Relaxed structures: Si3Sn

One point defect at a time was put into strained Si3Sn: Sn vacancy; Si-on-Sn antisite; Li interstitial. The perfect cell has 32 atoms. Its lattice was held, and the atoms relaxed.

Si3Sn (P-4m2), under +1.6% of biaxial strain in the (001) plane, relaxed in PBE:
{"group": "P-4m2", "cell": {"a": 4.128, "c": 5.717}, "sites": [["Si", "1c", 0.5, 0.5, 0.5], ["Si", "2g", 0, 0.5, 0.7247], ["Sn", "1a", 0, 0, 0]]}

A neutral Sn vacancy in Si3Sn (P-4m2), under +1.6% of biaxial strain in the (001) plane, 32-atom cell, relaxed in PBE:
{"group": "I-42m", "cell": {"a": 11.675, "c": 11.435}, "sites": [["Si", "8i", 0.09, 0.09, 0.1462], ["Si", "8i", 0.136, 0.136, 0.6272], ["Si", "16j", 0.0028, 0.2464, 0.7437], ["Si", "16j", 0.1239, 0.3702, 0.8615], ["Sn", "2b", 0, 0, 0.5], ["Sn", "4c", 0, 0.5, 0], ["Sn", "8i", 0.2264, 0.2264, 0.0022]]}

A neutral Si-on-Sn antisite in Si3Sn (P-4m2), under +1.6% of biaxial strain in the (001) plane, 32-atom cell, relaxed in PBE:
{"group": "I-42m", "cell": {"a": 11.675, "c": 11.435}, "sites": [["Si", "2a", 0, 0, 0], ["Si", "8i", 0.1166, 0.1166, 0.1276], ["Si", "8i", 0.1261, 0.1261, 0.638], ["Si", "16j", 0.0011, 0.2476, 0.7533], ["Si", "16j", 0.1246, 0.373, 0.361], ["Sn", "2b", 0, 0, 0.5], ["Sn", "4c", 0, 0.5, 0], ["Sn", "8i", 0.248, 0.248, 0.9999]]}

A neutral Li interstitial in Si3Sn (P-4m2), under +1.6% of biaxial strain in the (001) plane, 32-atom cell, relaxed in PBE:
{"group": "I-42m", "cell": {"a": 11.675, "c": 11.435}, "sites": [["Li", "2a", 0, 0, 0], ["Si", "4d", 0, 0.5, 0.25], ["Si", "4e", 0, 0, 0.2506], ["Si", "8i", 0.1247, 0.1247, 0.3617], ["Si", "8i", 0.127, 0.127, 0.8601], ["Si", "8i", 0.2483, 0.2483, 0.2491], ["Si", "16j", 0.124, 0.3742, 0.6388], ["Sn", "8f", 0, 0.2536, 0], ["Sn", "8g", 0, 0.2493, 0.5]]}
